Crystal record: ZrPCl (P-4m2)

The starting structure is that of ZrO2 (P4_2/nmc), with O replaced by equal parts of P and Cl in one ordered arrangement.

Method
Structure relaxed by PBEsol in the program VASP. Also run on that structure: G0W0@PBE (ABINIT). Relaxed separately: the machine-learned potential MACE-MPA-0.

Computing times, on virtual CPUs of a shared server
Method | k-points | One run
PBEsol (VASP) | 6×6×4 | not given
TPSS (Quantum ESPRESSO) | 6×6×4 | 4.8 min on 2 CPUs
HSE06 (Quantum ESPRESSO) | 3×3×2 | 2.9 min on 2 CPUs
G0W0@PBE (ABINIT) | 3×3×2 | not given
MACE-MPA-0 | n/a | under 1 s on 1 CPU
One run is the wall time to compute the 6-atom cell from scratch, at fixed geometry with those k-points, plus any analysis of its bands, orbitals and charges, which differs between methods.

A machine-learned potential finds that this structure, once disturbed, distorts and gains at least 199 meV per atom. The G0W0@PBE k-mesh misses a band edge, which was reached by a step of 0.55 eV along the PBEsol bands. The formation energy's elemental references include orthorhombic P.

Structure
{"space_group": "P-4m2 (No. 115)", "abc_angstrom": [4.436, 4.436, 6.348], "angles": [90, 90, 90], "sites": [["P", "2g", 0.5, 0, 0.2212], ["Cl", "2g", 0, 0.5, 0.2881], ["Zr", "1a", 0, 0, 0], ["Zr", "1c", 0.5, 0.5, 0.5]]}

Properties
Property | Method and value
Band gap (eV) | PBEsol gives 0.42, G0W0@PBE gives 1.06
Formation energy (eV/atom) | PBEsol gives −0.899, MACE-MPA-0 gives −0.868
Volume per atom (Å³) | PBEsol gives 20.82, MACE-MPA-0 gives 22.87
Harmonic-mean electron mass (m_e) | PBEsol gives 0.207
Harmonic-mean hole mass (m_e) | PBEsol gives 0.91
Highest TO phonon at Γ (cm⁻¹) | PBEsol gives 324, MACE-MPA-0 gives 349

In PBEsol the gap is indirect; the valence edge is mainly Zr d and P p; the conduction edge is mainly Zr d.

Stability
At 0 K, PBEsol finds it unstable, with imaginary vibration at the zone centre (down to 50i cm⁻¹).